Relaxed structures: C

In strained C, one C atom in 32 was replaced by P or Ga. All runs used one cell of 32 atoms, in which the atoms and the lattice normal to the strained plane relaxed.

P substituting for C in C (I41/amd), under -1% of biaxial strain in the (001) plane, 1 in 32, relaxed in PBEsol (VASP):
{"group": "I-42m", "cell": {"a": 7.042, "c": 7.314}, "sites": [["C", "2b", 0, 0, 0.5], ["C", "4c", 0, 0.5, 0], ["C", "8i", 0.1233, 0.1233, 0.6238], ["C", "8i", 0.137, 0.137, 0.1387], ["C", "8i", 0.247, 0.247, 0.5011], ["C", "16j", 0.001, 0.2536, 0.2541], ["C", "16j", 0.1229, 0.3756, 0.8772], ["P", "2a", 0, 0, 0]]}

Ga substituting for C in C (I41/amd), under -1% of biaxial strain in the (001) plane, 1 in 32, relaxed in PBEsol (VASP):
{"group": "I-42m", "cell": {"a": 7.042, "c": 7.337}, "sites": [["C", "2b", 0, 0, 0.5], ["C", "4c", 0, 0.5, 0], ["C", "8i", 0.1225, 0.1225, 0.624], ["C", "8i", 0.1438, 0.1438, 0.1468], ["C", "8i", 0.2473, 0.2473, 0.5023], ["C", "16j", 0.003, 0.2543, 0.2548], ["C", "16j", 0.1215, 0.3755, 0.8783], ["Ga", "2a", 0, 0, 0]]}
